Crystal record: VMo3Te8 (Pm)

This crystal was modelled from MoTe2 (P21/m) by replacing 25% of the Mo by V in an ordered pattern.

r2SCAN+D3(BJ): meta-GGA DFT (our DFT code), gave the structure
rVV10: plane-wave DFT (our DFT code), relaxed for itself
vdW-DF-cx: plane-wave DFT (VASP), at the r2SCAN+D3(BJ) geometry

Computing times, on virtual CPUs of a shared Intel Xeon (Granite Rapids) server
Method | k-points | One run
r2SCAN+D3(BJ) (our DFT code) | 5×9×2 | 4 min on 2 CPUs
r2SCAN+D3(BJ) (VASP) | 5×9×2 | not given
rVV10 (our DFT code) | 5×9×2 | 2.4 min on 2 CPUs
vdW-DF-cx (VASP) | 5×9×2 | not given
r2SCAN+rVV10+SOC (our DFT code) | 5×9×2 | 8.4 min on 6 CPUs
One run is the wall time to compute the 12-atom cell from scratch, at fixed geometry with those k-points, plus any analysis of its bands, orbitals and charges, which differs between methods.

The density of states is a broadened average over interpolated bands, and can be 20% or more from the value at the Fermi level itself.

The crystal is monoclinic (Pm). Its primitive cell in POSCAR format:
VMo3Te8
1.0
-6.355 0 -0.3133
0 -3.5064 0
0.1174 0 13.4174
V Mo Te
1 3 8
Direct
0.1719 0.25 0.9925
0.8136 0.75 0.0051
0.3264 0.75 0.4934
0.6875 0.25 0.5093
0.5487 0.25 0.8966
0.4274 0.75 0.0986
0.0631 0.75 0.851
0.9341 0.25 0.1486
0.6009 0.75 0.6542
0.4128 0.25 0.3483
0.0932 0.25 0.6058
0.9204 0.75 0.3965

Property | r2SCAN+D3(BJ) | rVV10 | vdW-DF-cx
Formation energy (eV/atom) | −0.305 | −0.191 | n/a
Volume per atom (Å³) | 24.90 | 26.14 | n/a
Density of states within 0.4 eV of E_F (states/eV per atom) | 0.36 | 0.44 | 0.41

It has no band gap in r2SCAN+D3(BJ), and the states at the Fermi level are mainly Te p, Mo d and V d.